Relaxed structures: WMoSe4

One point defect at a time was put into WMoSe4: Se vacancy (next to 3 Mo); Se vacancy (next to 3 W); O interstitial. The perfect cell has 24 atoms. Its lattice was held, and the atoms relaxed.

A neutral O interstitial in WMoSe4 (P-6m2), 24-atom cell, relaxed in PBE+D3(BJ) (VASP):
{"group": "P3m1", "cell": {"a": 6.56, "c": 12.765}, "sites": [["Mo", "1a", 0, 0, 0.5052], ["Mo", "3d", 0.5003, 0.0006, 0.5067], ["O", "1a", 0, 0, 0.2302], ["Se", "1a", 0, 0, 0.0998], ["Se", "1a", 0, 0, 0.8588], ["Se", "1b", "1/3", "2/3", 0.3746], ["Se", "1b", "1/3", "2/3", 0.6364], ["Se", "3d", 0.0039, 0.502, 0.853], ["Se", "3d", 0.3323, 0.1662, 0.6365], ["Se", "3d", 0.3381, 0.1691, 0.3762], ["Se", "3d", 0.5001, 0.0002, 0.1216], ["W", "1b", "1/3", "2/3", 0.9885], ["W", "3d", 0.3482, 0.1741, 0.9855]]}
